Crystal record: Ag4WO5 (I4/m)

Ag4WO5 was built from Ag4TeO5 (I4/m) by replacing Te by W.

The geometry is from r2SCAN (VASP, 520 eV cutoff) under symmetry constraints. Single-point runs followed with the hybrid HSE06 (VASP). Values from PBEsol (VASP) and the machine-learned potential PET-OMAD-S follow a separate relaxation.

Computing times, on virtual CPUs of a shared Intel Xeon server
Method | k-points | One run
r2SCAN (VASP) | 8×8×8 | not given
r2SCAN (GPAW) | 8×8×8 | 13 min on 8 CPUs
PBEsol (VASP) | 8×8×8 | not given
SCAN (VASP) | 8×8×8 | not given
HSE06 (VASP) | 5×5×5 | not given
PET-OMAD-S | n/a | under 1 s on 1 CPU
One run is the wall time to compute the 10-atom cell from scratch, at fixed geometry with those k-points, plus any analysis of its bands, orbitals and charges, which differs between methods.

Spin-orbit coupling is left out of the properties listed below, though the crystal holds W.

The crystal is tetragonal, I4/m (No. 87), with a = 8.508 Å, c = 3.819 Å. Its sites are O 2b (0, 0, 1/2), 8h (0.212, 0.079, 0); Ag 8h (0.141, 0.383, 0); W 2a (0, 0, 0). Ag has 3 O at 2.30 to 2.38 Å; W has 6 O at 1.91 to 1.93 Å.

Property | Method and value
Band gap (eV) | r2SCAN gives 0.00, HSE06 gives 0.81, PBEsol gives 0.00
Formation energy (eV/atom) | r2SCAN gives −1.008, PBEsol gives −0.883
Volume per atom (Å³) | r2SCAN gives 13.82, PBEsol gives 13.33, PET-OMAD-S gives 13.40
Bulk modulus (GPa) | PET-OMAD-S gives 80

It has no band gap in r2SCAN.

At 0 K, PET-OMAD-S finds it unstable, with imaginary vibration at the zone centre (down to 89i cm⁻¹).